In4SbAs5 (Imm2)

This crystal was built from In4GaAs5 (Imm2; itself made from GaAl4Sb5 by substitution) by replacing Ga by Sb.

The geometry is from r2SCAN (500 eV cutoff) under symmetry constraints. Values from the hybrid HSE06, PBEsol and the machine-learned potential SevenNet-l3i5 follow a separate relaxation.

Computing times, on virtual CPUs of a shared AMD EPYC server
Method | k-points | One run
r2SCAN | 7×7×7 | 3.3 min on 1 CPU
PBEsol | 7×7×7 | 2.4 min on 1 CPU
r2SCAN+SOC | 7×7×7 | 4.3 min on 6 CPUs
HSE06 | 7×7×7 | 2.1 min on 16 CPUs
SevenNet-l3i5 | n/a | under 1 s on 1 CPU
One run is the wall time to compute the 10-atom cell from scratch, at fixed geometry with those k-points, plus any analysis of its bands, orbitals and charges, which differs between methods.

A machine-learned potential finds that this structure, once disturbed, distorts and gains at least 7 meV per atom. Spin-orbit coupling is left out of the properties listed below, though the crystal holds Sb.

The crystal is orthorhombic (Imm2). Its primitive cell in fractional coordinates:
a, b, c = 4.31, 6.093, 11.937 Å; α, β, γ = 75.21°, 100.4°, 90°
Sb 0 0.0024 0
As 0.5 0.7159 0
As 0.8918 0.3571 0.7837
As 0.3008 0.9575 0.6016
As 0.6992 0.559 0.3985
As 0.1082 0.1408 0.2163
In 0.3948 0.6047 0.7897
In 0.7948 0.2143 0.5896
In 0.2052 0.8039 0.4104
In 0.6052 0.3944 0.2103

Property | r2SCAN | HSE06 | PBEsol | SevenNet-l3i5
Band gap (eV) | 0.24 | 0.40 | 0.06 | n/a
Formation energy (eV/atom) | −0.191 | −0.157 | −0.032 | −0.092
Volume per atom (Å³) | 29.77 | 29.76 | 29.38 | 30.64
Highest phonon at Γ (cm⁻¹) | 221 | n/a | 218 | 198

The tight-binding model GFN1-xTB has no result, as its cell changes shape by over a third as it relaxes.

At 0 K, r2SCAN finds no imaginary vibration at the zone centre, though PBEsol finds it unstable against strain.